Crystal record: Zr6CB5 (P4/mmm)

Zr6CB5 was modelled from Zr6CN5 (P4/mmm; itself made from ZrN by substitution) by replacing N by B.

Our DFT code relaxed the cell in r2SCAN, with our DFT code's soft PAW datasets, plane waves to 500 eV, Gaussian smearing of 0.1 eV. A copy was also relaxed with PBEsol (our DFT code).

Computing times, on virtual CPUs of a shared AMD EPYC server
Method | k-points | One run
r2SCAN (our DFT code) | 10×10×3 | 54 s on 1 CPU
PBEsol (our DFT code) | 10×10×3 | 32 s on 1 CPU
r2SCAN+rVV10 (VASP) | 10×10×3 | not given
TM (VASP) | 10×10×3 | not given
HSE06 (our DFT code) | 10×10×3 | 35 s on 8 CPUs
HISS (our DFT code) | 10×10×3 | 34 s on 8 CPUs
One run is the wall time to compute the 12-atom cell from scratch, at fixed geometry with those k-points, plus any analysis of its bands, orbitals and charges, which differs between methods.

The formation energy's elemental references include diamond-cubic C. The resistivity is only the part that phonons cause in a perfect, ordered crystal, by the Boltzmann equation with harmonic phonons and no thermal expansion. In tests, half of 74 compounds measured 1.1 to 2 times r2SCAN's value, or 1.2 to 2.1 times PBEsol's, in part from their defects. A quarter measured more, carbides often several times as much, and a few about a third less than was computed. The mean over directions is the inverse of the mean conductivity, and is near a polycrystal's value.

data_Zr6CB5
_symmetry_space_group_name_H-M 'P4/mmm'
_symmetry_Int_Tables_number 123
_cell_length_a 3.449
_cell_length_b 3.449
_cell_length_c 14.611
_cell_angle_alpha 90
_cell_angle_beta 90
_cell_angle_gamma 90
loop_
_atom_site_label
_atom_site_fract_x
_atom_site_fract_y
_atom_site_fract_z
C1 0.5 0.5 0.5
B1 0 0 0.3349
B2 0.5 0.5 0.1679
B3 0 0 0
Zr1 0 0 0.1688
Zr2 0.5 0.5 0
Zr3 0.5 0.5 0.3402
Zr4 0 0 0.5

At 0 K, r2SCAN finds no imaginary vibration in a supercell of 384 atoms.

Formation energy (eV/atom): r2SCAN gives −0.541, PBEsol gives −0.486
Volume per atom (Å³): r2SCAN gives 14.49, PBEsol gives 14.06
Resistivity from phonons at 300 K (mean over directions), in μΩ cm: r2SCAN gives 12.4, PBEsol gives 11.2
Bulk modulus (GPa): PBEsol gives 178

It has no band gap in r2SCAN, and the states at the Fermi level are mainly Zr d and B p. It has none in HSE06 or HISS either.